Relaxed structures: Sn

Superlattices of Sn and Sb were built with (0001) interfaces. Each has n planes of Sn and then n of Sb, and n was varied. Each stands free: its atoms and lattice relaxed, so the two kinds of layer share one in-plane lattice. The two pure crystals are given unstrained, in the same structure.

Sn (P6/mmm), unstable to distortion according to a learned potential, relaxed in r2SCAN (VASP):
{"group": "P6/mmm", "cell": {"a": 3.246, "c": 3.021}, "sites": [["Sn", "1a", 0, 0, 0]]}

Sn (P6/mmm), unstable to distortion according to a learned potential, relaxed in revPBE (GPAW):
{"group": "P6/mmm", "cell": {"a": 3.292, "c": 3.072}, "sites": [["Sn", "1a", 0, 0, 0]]}

SnSb (P6/mmm), 1 + 1 superlattice, unstable to distortion according to a learned potential, relaxed in r2SCAN (VASP):
{"group": "P6/mmm", "cell": {"a": 3.252, "c": 6.164}, "sites": [["Sb", "1a", 0, 0, 0], ["Sn", "1b", 0, 0, 0.5]]}

SnSb (P6/mmm), 1 + 1 superlattice, unstable to distortion according to a learned potential, relaxed in PBEsol (VASP):
{"group": "P6/mmm", "cell": {"a": 3.22, "c": 6.113}, "sites": [["Sb", "1a", 0, 0, 0], ["Sn", "1b", 0, 0, 0.5]]}

SnSb (P6/mmm), 1 + 1 superlattice, unstable to distortion according to a learned potential, relaxed in revPBE (GPAW):
{"group": "P6/mmm", "cell": {"a": 3.291, "c": 6.253}, "sites": [["Sb", "1a", 0, 0, 0], ["Sn", "1b", 0, 0, 0.5]]}

SnSb (P6/mmm), 2 + 2 superlattice, unstable to distortion according to a learned potential, relaxed in r2SCAN (VASP):
{"group": "P6/mmm", "cell": {"a": 3.248, "c": 12.346}, "sites": [["Sb", "2e", 0, 0, 0.1246], ["Sn", "2e", 0, 0, 0.3761]]}

SnSb (P6/mmm), 2 + 2 superlattice, unstable to distortion according to a learned potential, relaxed in PBEsol (VASP):
{"group": "P6/mmm", "cell": {"a": 3.217, "c": 12.248}, "sites": [["Sb", "2e", 0, 0, 0.1242], ["Sn", "2e", 0, 0, 0.3755]]}

SnSb (P6/mmm), 3 + 3 superlattice, unstable to distortion according to a learned potential, relaxed in r2SCAN (VASP):
{"group": "P6/mmm", "cell": {"a": 3.248, "c": 18.453}, "sites": [["Sb", "1a", 0, 0, 0], ["Sb", "2e", 0, 0, 0.1682], ["Sn", "1b", 0, 0, 0.5], ["Sn", "2e", 0, 0, 0.3338]]}

SnSb (P6/mmm), 3 + 3 superlattice, unstable to distortion according to a learned potential, relaxed in PBEsol (VASP):
{"group": "P6/mmm", "cell": {"a": 3.217, "c": 18.311}, "sites": [["Sb", "1a", 0, 0, 0], ["Sb", "2e", 0, 0, 0.1682], ["Sn", "1b", 0, 0, 0.5], ["Sn", "2e", 0, 0, 0.334]]}

SnSb (P6/mmm), 4 + 4 superlattice, unstable to distortion according to a learned potential, relaxed in r2SCAN (VASP):
{"group": "P6/mmm", "cell": {"a": 3.263, "c": 24.397}, "sites": [["Sb", "2e", 0, 0, 0.0636], ["Sb", "2e", 0, 0, 0.1891], ["Sn", "2e", 0, 0, 0.3144], ["Sn", "2e", 0, 0, 0.4388]]}

SnSb (P6/mmm), 4 + 4 superlattice, unstable to distortion according to a learned potential, relaxed in PBEsol (VASP):
{"group": "P6/mmm", "cell": {"a": 3.23, "c": 24.238}, "sites": [["Sb", "2e", 0, 0, 0.0637], ["Sb", "2e", 0, 0, 0.1889], ["Sn", "2e", 0, 0, 0.3143], ["Sn", "2e", 0, 0, 0.4387]]}

Sb (P6/mmm), unstable to distortion according to a learned potential, relaxed in r2SCAN (VASP):
{"group": "P6/mmm", "cell": {"a": 3.281, "c": 3.079}, "sites": [["Sb", "1a", 0, 0, 0]]}

Sb (P6/mmm), unstable to distortion according to a learned potential, relaxed in revPBE (GPAW):
{"group": "P6/mmm", "cell": {"a": 3.309, "c": 3.116}, "sites": [["Sb", "1a", 0, 0, 0]]}
